Relaxed structures: Ba3Zr2TaO9

In Ba3Zr2TaO9, one O atom in 18 (next to 2 Zr) was replaced by N, F or Cl. All runs used one cell of 30 atoms, in which the atoms and the lattice relaxed.

Ba3Zr2TaO9 (P-3m1), relaxed in r2SCAN+rVV10:
{"group": "P-3m1", "cell": {"a": 5.878, "c": 7.199}, "sites": [["Ba", "1a", 0, 0, 0], ["Ba", "2d", "1/3", "2/3", 0.3317], ["O", "3e", 0, 0.5, 0], ["O", "6i", 0.1622, 0.3243, 0.6606], ["Ta", "1b", 0, 0, 0.5], ["Zr", "2d", "1/3", "2/3", 0.8317]]}

N substituting for O (next to 2 Zr) in Ba3Zr2TaO9 (P-3m1), 1 in 18, relaxed in r2SCAN:
{"group": "C2/m", "cell": {"a": 10.252, "b": 5.893, "c": 14.466, "beta": 90.38}, "sites": [["Ba", "2a", 0, 0, 0], ["Ba", "2c", 0, 0, 0.5], ["Ba", "4i", 0.1659, 0.5, 0.1644], ["Ba", "4i", 0.1681, 0.5, 0.6676], ["N", "2b", 0, 0.5, 0], ["O", "2d", 0, 0.5, 0.5], ["O", "4e", 0.25, 0.25, 0], ["O", "4f", 0.25, 0.25, 0.5], ["O", "4i", 0.1549, 0, 0.1716], ["O", "4i", 0.1625, 0, 0.6666], ["O", "8j", 0.0795, 0.2427, 0.3317], ["O", "8j", 0.0864, 0.242, 0.8261], ["Ta", "4i", 0.0014, 0, 0.7499], ["Zr", "4i", 0.1614, 0.5, 0.9198], ["Zr", "4i", 0.1663, 0.5, 0.4165]]}

N substituting for O (next to 2 Zr) in Ba3Zr2TaO9 (P-3m1), 1 in 18, relaxed in PBEsol:
{"group": "C2/m", "cell": {"a": 10.195, "b": 5.857, "c": 14.383, "beta": 90.41}, "sites": [["Ba", "2a", 0, 0, 0], ["Ba", "2c", 0, 0, 0.5], ["Ba", "4i", 0.1653, 0.5, 0.1634], ["Ba", "4i", 0.1683, 0.5, 0.6675], ["N", "2b", 0, 0.5, 0], ["O", "2d", 0, 0.5, 0.5], ["O", "4e", 0.25, 0.25, 0], ["O", "4f", 0.25, 0.25, 0.5], ["O", "4i", 0.155, 0, 0.171], ["O", "4i", 0.1625, 0, 0.6661], ["O", "8j", 0.0797, 0.2431, 0.3318], ["O", "8j", 0.0874, 0.2428, 0.826], ["Ta", "4i", 0.0018, 0, 0.7498], ["Zr", "4i", 0.1621, 0.5, 0.9193], ["Zr", "4i", 0.1663, 0.5, 0.4164]]}

N substituting for O (next to 2 Zr) in Ba3Zr2TaO9 (P-3m1), 1 in 18, relaxed in r2SCAN+rVV10:
{"group": "C2/m", "cell": {"a": 10.221, "b": 5.876, "c": 14.424, "beta": 90.36}, "sites": [["Ba", "2a", 0, 0, 0], ["Ba", "2c", 0, 0, 0.5], ["Ba", "4i", 0.1658, 0.5, 0.1642], ["Ba", "4i", 0.1681, 0.5, 0.6674], ["N", "2b", 0, 0.5, 0], ["O", "2d", 0, 0.5, 0.5], ["O", "4e", 0.25, 0.25, 0], ["O", "4f", 0.25, 0.25, 0.5], ["O", "4i", 0.1552, 0, 0.1713], ["O", "4i", 0.1623, 0, 0.6665], ["O", "8j", 0.0797, 0.2428, 0.3316], ["O", "8j", 0.0866, 0.2422, 0.826], ["Ta", "4i", 0.0015, 0, 0.7499], ["Zr", "4i", 0.1617, 0.5, 0.9195], ["Zr", "4i", 0.1663, 0.5, 0.4163]]}

F substituting for O (next to 2 Zr) in Ba3Zr2TaO9 (P-3m1), 1 in 18, relaxed in r2SCAN:
{"group": "C2/m", "cell": {"a": 10.25, "b": 5.893, "c": 14.479, "beta": 90.35}, "sites": [["Ba", "2a", 0, 0, 0], ["Ba", "2c", 0, 0, 0.5], ["Ba", "4i", 0.1664, 0.5, 0.1717], ["Ba", "4i", 0.1671, 0.5, 0.6623], ["F", "2b", 0, 0.5, 0], ["O", "2d", 0, 0.5, 0.5], ["O", "4e", 0.25, 0.25, 0], ["O", "4f", 0.25, 0.25, 0.5], ["O", "4i", 0.1604, 0, 0.17], ["O", "4i", 0.1654, 0, 0.6715], ["O", "8j", 0.0789, 0.2437, 0.3302], ["O", "8j", 0.0812, 0.2449, 0.8327], ["Ta", "4i", 0.0027, 0, 0.7494], ["Zr", "4i", 0.1657, 0.5, 0.4158], ["Zr", "4i", 0.1778, 0.5, 0.9099]]}

F substituting for O (next to 2 Zr) in Ba3Zr2TaO9 (P-3m1), 1 in 18, relaxed in PBEsol:
{"group": "C2/m", "cell": {"a": 10.187, "b": 5.859, "c": 14.396, "beta": 90.3}, "sites": [["Ba", "2a", 0, 0, 0], ["Ba", "2c", 0, 0, 0.5], ["Ba", "4i", 0.1669, 0.5, 0.1723], ["Ba", "4i", 0.1669, 0.5, 0.6619], ["F", "2b", 0, 0.5, 0], ["O", "2d", 0, 0.5, 0.5], ["O", "4e", 0.25, 0.25, 0], ["O", "4f", 0.25, 0.25, 0.5], ["O", "4i", 0.161, 0, 0.17], ["O", "4i", 0.1657, 0, 0.6716], ["O", "8j", 0.079, 0.2441, 0.3304], ["O", "8j", 0.0808, 0.2452, 0.833], ["Ta", "4i", 0.0025, 0, 0.7495], ["Zr", "4i", 0.1657, 0.5, 0.4158], ["Zr", "4i", 0.1773, 0.5, 0.9102]]}

F substituting for O (next to 2 Zr) in Ba3Zr2TaO9 (P-3m1), 1 in 18, relaxed in r2SCAN+rVV10:
{"group": "C2/m", "cell": {"a": 10.218, "b": 5.876, "c": 14.434, "beta": 90.32}, "sites": [["Ba", "2a", 0, 0, 0], ["Ba", "2c", 0, 0, 0.5], ["Ba", "4i", 0.1665, 0.5, 0.1715], ["Ba", "4i", 0.1671, 0.5, 0.6625], ["F", "2b", 0, 0.5, 0], ["O", "2d", 0, 0.5, 0.5], ["O", "4e", 0.25, 0.25, 0], ["O", "4f", 0.25, 0.25, 0.5], ["O", "4i", 0.1608, 0, 0.1702], ["O", "4i", 0.1655, 0, 0.6716], ["O", "8j", 0.0789, 0.2438, 0.3303], ["O", "8j", 0.0807, 0.245, 0.8329], ["Ta", "4i", 0.0025, 0, 0.7494], ["Zr", "4i", 0.1657, 0.5, 0.4157], ["Zr", "4i", 0.1773, 0.5, 0.91]]}

Cl substituting for O (next to 2 Zr) in Ba3Zr2TaO9 (P-3m1), 1 in 18, relaxed in r2SCAN:
{"group": "C2/m", "cell": {"a": 10.395, "b": 5.898, "c": 14.662, "beta": 91.87}, "sites": [["Ba", "2a", 0, 0, 0], ["Ba", "2c", 0, 0, 0.5], ["Ba", "4i", 0.1614, 0.5, 0.1806], ["Ba", "4i", 0.1716, 0.5, 0.66], ["Cl", "2b", 0, 0.5, 0], ["O", "2d", 0, 0.5, 0.5], ["O", "4e", 0.25, 0.25, 0], ["O", "4f", 0.25, 0.25, 0.5], ["O", "4i", 0.1405, 0, 0.1704], ["O", "4i", 0.1693, 0, 0.6651], ["O", "8j", 0.0744, 0.2433, 0.3322], ["O", "8j", 0.1003, 0.2451, 0.823], ["Ta", "4i", 0.0135, 0, 0.7465], ["Zr", "4i", 0.1632, 0.5, 0.4175], ["Zr", "4i", 0.1956, 0.5, 0.9045]]}

Cl substituting for O (next to 2 Zr) in Ba3Zr2TaO9 (P-3m1), 1 in 18, relaxed in PBEsol:
{"group": "C2/m", "cell": {"a": 10.328, "b": 5.861, "c": 14.576, "beta": 91.84}, "sites": [["Ba", "2a", 0, 0, 0], ["Ba", "2c", 0, 0, 0.5], ["Ba", "4i", 0.1615, 0.5, 0.1807], ["Ba", "4i", 0.1714, 0.5, 0.6596], ["Cl", "2b", 0, 0.5, 0], ["O", "2d", 0, 0.5, 0.5], ["O", "4e", 0.25, 0.25, 0], ["O", "4f", 0.25, 0.25, 0.5], ["O", "4i", 0.1401, 0, 0.1699], ["O", "4i", 0.1696, 0, 0.665], ["O", "8j", 0.0745, 0.2438, 0.3322], ["O", "8j", 0.1009, 0.2457, 0.8232], ["Ta", "4i", 0.0137, 0, 0.7465], ["Zr", "4i", 0.1632, 0.5, 0.4174], ["Zr", "4i", 0.1956, 0.5, 0.9045]]}

Cl substituting for O (next to 2 Zr) in Ba3Zr2TaO9 (P-3m1), 1 in 18, relaxed in r2SCAN+rVV10:
{"group": "C2/m", "cell": {"a": 10.361, "b": 5.881, "c": 14.619, "beta": 91.85}, "sites": [["Ba", "2a", 0, 0, 0], ["Ba", "2c", 0, 0, 0.5], ["Ba", "4i", 0.1613, 0.5, 0.1802], ["Ba", "4i", 0.1718, 0.5, 0.6601], ["Cl", "2b", 0, 0.5, 0], ["O", "2d", 0, 0.5, 0.5], ["O", "4e", 0.25, 0.25, 0], ["O", "4f", 0.25, 0.25, 0.5], ["O", "4i", 0.1407, 0, 0.1705], ["O", "4i", 0.1694, 0, 0.6651], ["O", "8j", 0.0745, 0.2434, 0.3323], ["O", "8j", 0.0999, 0.2453, 0.8232], ["Ta", "4i", 0.0134, 0, 0.7465], ["Zr", "4i", 0.1632, 0.5, 0.4174], ["Zr", "4i", 0.1954, 0.5, 0.9044]]}
